Computed properties of Zr5Ru4Co (P4/mmm)

Zr5Ru4Co was built from Ti5Rh4Co (P4/mmm) by replacing Ti by Zr, then replacing Rh by Ru.

We optimised the atoms and lattice with plane-wave PBEsol in VASP, keeping the symmetry. For comparison we relaxed it with the machine-learned potential SevenNet-l3i5.

Computing times, on virtual CPUs of a shared Intel Xeon server
Method | k-points | One run
PBEsol (VASP) | 9×9×2 | not given
r2SCAN (GPAW) | 9×9×2 | 3 min on 8 CPUs
TASK (VASP) | 9×9×2 | not given
SevenNet-l3i5 | n/a | under 1 s on 1 CPU
One run is the wall time to compute the 10-atom cell from scratch, at fixed geometry with those k-points, plus any analysis of its bands, orbitals and charges, which differs between methods.

The properties listed below are for a state with no moment on Co. The density of states is a broadened average over interpolated bands, and can be 20% or more from the value at the Fermi level itself.

Tetragonal, P4/mmm (No. 123), with a = 3.227 Å, c = 15.944 Å
Zr 1a (0, 0, 0), 2g (0, 0, 0.2026), 2g (0, 0, 0.4045)
Co 1d (1/2, 1/2, 1/2)
Ru 2h (1/2, 1/2, 0.1014), 2h (1/2, 1/2, 0.3041)

Formation energy (eV/atom): PBEsol gives −0.567, SevenNet-l3i5 gives −0.578
Volume per atom (Å³): PBEsol gives 16.60, SevenNet-l3i5 gives 17.40
Bulk modulus (GPa): SevenNet-l3i5 gives 174
Density of states at E_F (states/eV per atom): PBEsol gives 0.47

It has no band gap in PBEsol, and the states at the Fermi level are mainly Ru d, Zr d and Co d.

At 0 K, SevenNet-l3i5 finds no imaginary vibration in a supercell of 40 atoms.